Relaxed structures: LiCrS2

One point defect at a time was put into LiCrS2: S vacancy; Cr vacancy; S interstitial. The perfect cell has 32 atoms. Its lattice was held, and the atoms relaxed.

LiCrS2 (C2/m), spin-polarized, relaxed in PBEsol (GPAW):
{"group": "C2/m", "cell": {"a": 5.828, "b": 3.448, "c": 5.984, "beta": 90.45}, "sites": [["Cr", "2a", 0, 0, 0], ["Li", "2c", 0, 0, 0.5], ["S", "4i", 0.1644, 0.5, 0.2241]]}

A neutral Cr vacancy in LiCrS2 (C2/m), 32-atom cell, spin-polarized, relaxed in PBEsol (GPAW):
{"group": "C2/m", "cell": {"a": 11.656, "b": 6.896, "c": 13.271, "beta": 115.59}, "sites": [["Cr", "2b", 0, 0.5, 0], ["Cr", "4e", 0.25, 0.25, 0], ["Cr", "4h", 0, 0.2475, 0.5], ["Cr", "4i", 0.2468, 0, 0.4987], ["Li", "4i", 0.1144, 0, 0.234], ["Li", "4i", 0.1191, 0.5, 0.2494], ["Li", "8j", 0.1241, 0.2608, 0.7505], ["S", "4i", 0.0247, 0, 0.3859], ["S", "4i", 0.0285, 0.5, 0.3911], ["S", "4i", 0.224, 0, 0.1072], ["S", "4i", 0.2243, 0.5, 0.1127], ["S", "8j", 0.0303, 0.259, 0.8903], ["S", "8j", 0.2245, 0.2509, 0.6124]]}
